Orthorhombic Cs2KMoBr3F3 from first principles

Cs2KMoBr3F3 was built from Cs2KMoCl6 (Fm-3m) by replacing Cl by Br, then replacing 50% of the Br by F in an ordered pattern.

How was it computed?
Our DFT code relaxed the cell in HSE06, with our DFT code's soft PAW datasets, plane waves to 420 eV, Gaussian smearing of 0.02 eV. A copy was also relaxed with r2SCAN (our DFT code).

Computing times, on virtual CPUs of a shared Intel Xeon server
Method | k-points | One run
HSE06 (our DFT code) | 4×4×4 | 2.6 min on 4 CPUs
r2SCAN (our DFT code) | 4×4×4 | 3.4 min on 1 CPU
r2SCAN+D3(BJ)-ATM (our DFT code) | 4×4×4 | 1.8 min on 6 CPUs
HSEsol (our DFT code) | 3×3×3 | 2.6 min on 2 CPUs
PBEsol+DMFT (w2dynamics) | 6×6×6 | not given
One run is the wall time to compute the 10-atom cell from scratch, at fixed geometry with those k-points, plus any analysis of its bands, orbitals and charges, which differs between methods. Semilocal runs correct the energies, forces and stresses of HSEsol (our DFT code) for a coarse k-mesh, and a single run's time leaves them out. DMFT's k-points and times are for primitive cells, which can have fewer atoms, and one run covers its bands and all the iterations of its loop.

The cell's proportions changed by 24% as it relaxed. A machine-learned potential finds that this structure, once disturbed, distorts and gains at least 21 meV per atom. The formation energy's elemental references include the Br2 molecule. Bulk Cs2KMoBr3F3 was computed with parallel spins. At its relaxed geometry under PBEsol, the lower of two antiparallel starts ends within 15 meV per magnetic atom, so the true order is left open.

What does the calculation predict?
Property | HSE06 | r2SCAN
Band gap (eV) | 3.08 | 1.91
Formation energy (eV/atom) | −2.145 | −2.257
Spin moment per atom (μB) | 0.30 | 0.30
Volume per atom (Å³) | 29.41 | 28.69

LDA in the program Quantum ESPRESSO disagrees on the band gap, giving 0.54 eV. Local-orbital PBEsol in the program SIESTA disagrees on the band gap, giving 0.85 eV. Dynamical mean-field theory (PBEsol+DMFT in w2dynamics; U = 3.7 eV and J = 0.53 eV on Mo d; a static U of 3 eV on Br p and 12 eV on F p) describes the paramagnet at 600 K. Such results depend on U and J. The paramagnet is an insulator, but the Monte Carlo doesn't settle the size of its gap. It has unscreened d moments of up to 2.9 μB.

What is known of its stability?
At 0 K, HSE06 finds it unstable, with imaginary vibration at the zone centre (down to 39i cm⁻¹).

Where are the atoms?
The crystal is orthorhombic (Fmm2). Its primitive cell in extended XYZ format, in Å:
10
Lattice="0 5.4223 5.8138 4.6643 0 5.8138 4.6643 5.4223 0" pbc="T T T"
F 2.632 5.584 5.814
F 6.697 5.584 5.814
F 4.664 7.629 5.814
Br 4.664 2.947 5.814
Br 4.664 5.507 3.185
Br 4.664 5.507 8.443
K 4.664 10.448 5.814
Mo 4.664 5.59 5.814
Cs 2.332 2.713 2.907
Cs 6.996 8.136 8.721